Orthorhombic YSc2AlN4 from first principles

This crystal was built from YSc3N4 (Pmmm; itself made from ScN by substitution) by replacing 33.3% of the Sc by Al in an ordered pattern.

The geometry is from LDA (VASP, 520 eV cutoff) under symmetry constraints. Single-point runs followed with the hybrid r2SCANh (VASP) and r2SCAN (VASP). Values from the machine-learned potential PET-OMAD-S follow a separate relaxation.

Computing times, on virtual CPUs of a shared server
Method | k-points | One run
LDA (VASP) | 8×6×4 | 2 min on 1 CPU
r2SCAN (VASP) | 8×6×4 | 3.6 min on 2 CPUs
r2SCANh (VASP) | 5×3×2 | 3.9 min on 4 CPUs
PET-OMAD-S | n/a | under 1 s on 1 CPU
One run is the wall time to compute the 8-atom cell from scratch, at fixed geometry with those k-points, plus any analysis of its bands, orbitals and charges, which differs between methods.

The r2SCANh k-mesh misses a band edge, which was reached by a step of 0.52 eV along the LDA bands.

The crystal is orthorhombic (Pmmm). Its primitive cell in fractional coordinates:
a, b, c = 3.114, 4.558, 6.248 Å; α, β, γ = 90°, 90°, 90°
N 0 0.5 0.5
N 0 0.5 0
N 0.5 0 0.2787
N 0.5 0 0.7213
Al 0 0 0.5
Sc 0.5 0.5 0.7392
Sc 0.5 0.5 0.2608
Y 0 0 0

Y has 6 N at 2.28 to 2.34 Å; Sc has 6 N at 2.16 to 2.28 Å; Al has 6 N at 2.08 to 2.28 Å.

Property | Method and value
Band gap (eV) | LDA gives 0.07, r2SCANh gives 1.14, r2SCAN gives 0.58
Formation energy (eV/atom) | LDA gives −1.952, PET-OMAD-S gives −1.733
Volume per atom (Å³) | LDA gives 11.09, PET-OMAD-S gives 11.29
Bulk modulus (GPa) | LDA gives 217, PET-OMAD-S gives 196
Harmonic-mean electron mass (m_e) | r2SCAN gives 0.282
Harmonic-mean hole mass (m_e) | r2SCAN gives 0.39
Shear modulus (GPa) | LDA gives 147, PET-OMAD-S gives 135
Debye temperature from elasticity (K) | LDA gives 808, PET-OMAD-S gives 778

At 0 K, LDA finds it unstable, with imaginary vibration at the zone centre (down to 159i cm⁻¹).